Relaxed structures: Rh

In pure Rh, every Rh atom was replaced by Ru or Pt. Each began in the structure of Rh, and the atoms and the lattice relaxed within its symmetry.

Rh (R-3m), relaxed in optB88-vdW (VASP):
{"group": "R-3m", "cell": {"a": 2.712, "c": 19.881}, "sites": [["Rh", "3a", 0, 0, 0], ["Rh", "6c", 0, 0, 0.2228]]}

Rh (R-3m), relaxed in SOGGA (VASP):
{"group": "R-3m", "cell": {"a": 2.668, "c": 19.555}, "sites": [["Rh", "3a", 0, 0, 0], ["Rh", "6c", 0, 0, 0.2227]]}

Rh (R-3m), relaxed in SCAN (VASP):
{"group": "R-3m", "cell": {"a": 2.675, "c": 19.627}, "sites": [["Rh", "3a", 0, 0, 0], ["Rh", "6c", 0, 0, 0.223]]}

Ru (R-3m), relaxed in SOGGA (VASP):
{"group": "R-3m", "cell": {"a": 2.68, "c": 19.146}, "sites": [["Ru", "3a", 0, 0, 0], ["Ru", "6c", 0, 0, 0.2207]]}

Ru (R-3m), relaxed in HSE06 (our DFT code):
{"group": "R-3m", "cell": {"a": 2.684, "c": 19.093}, "sites": [["Ru", "3a", 0, 0, 0], ["Ru", "6c", 0, 0, 0.2203]]}

Pt (R-3m), relaxed in optB88-vdW (VASP):
{"group": "R-3m", "cell": {"a": 2.785, "c": 21.193}, "sites": [["Pt", "3a", 0, 0, 0], ["Pt", "6c", 0, 0, 0.2226]]}

Pt (R-3m), relaxed in SCAN (VASP):
{"group": "R-3m", "cell": {"a": 2.704, "c": 21.142}, "sites": [["Pt", "3a", 0, 0, 0], ["Pt", "6c", 0, 0, 0.2227]]}
